TiZrSn2As2 (P4mm)

This crystal was derived from HfZrSn2Sb2 (P4mm) by replacing Hf by Ti, then replacing Sb by As.

How was it computed?
Structure relaxed by r2SCAN in a DFT program. Relaxed separately: PBEsol and the machine-learned potential PET-MAD-S 1.6.

Computing times, on virtual CPUs of a shared AMD EPYC server
Method | k-points | One run
r2SCAN | 10×10×5 | 68 s on 1 CPU
PBEsol | 10×10×5 | 39 s on 1 CPU
r2SCAN+D3(BJ)-ATM | 10×10×5 | 45 s on 1 CPU
HSE06 | 8×8×4 | 72 s on 4 CPUs
PET-MAD-S 1.6 | n/a | under 1 s on 1 CPU
One run is the wall time to compute the 6-atom cell from scratch, at fixed geometry with those k-points, plus any analysis of its bands, orbitals and charges, which differs between methods.

The density of states is a broadened average over interpolated bands, and can be 20% or more from the value at the Fermi level itself.

Where are the atoms?
The crystal is tetragonal, P4mm (No. 99), with a = 3.884 Å, c = 8.290 Å. Its sites are Zr 1b (1/2, 1/2, 0.442); Sn 2c (0, 1/2, 0.741); As 1a (0, 0, 0.345), 1b (1/2, 1/2, 0.105); Ti 1a (0, 0, 0.021).

What does the calculation predict?
Property | Method and value
Formation energy (eV/atom) | r2SCAN gives −0.447, PBEsol gives −0.455, PET-MAD-S 1.6 gives −0.486
Volume per atom (Å³) | r2SCAN gives 20.85, PBEsol gives 20.24, PET-MAD-S 1.6 gives 20.80
Bulk modulus (GPa) | PBEsol gives 103, PET-MAD-S 1.6 gives 102
Density of states at E_F (states/eV per atom) | r2SCAN gives 0.45, PBEsol gives 0.47
Highest phonon at Γ (cm⁻¹) | r2SCAN gives 234, PBEsol gives 240, PET-MAD-S 1.6 gives 231

It has no band gap in r2SCAN. It has none in HSE06 either.

What is known of its stability?
At 0 K, PBEsol finds no imaginary vibration at the zone centre, though the hybrid HSE06 in a DFT program finds a vibration that is very soft or unstable.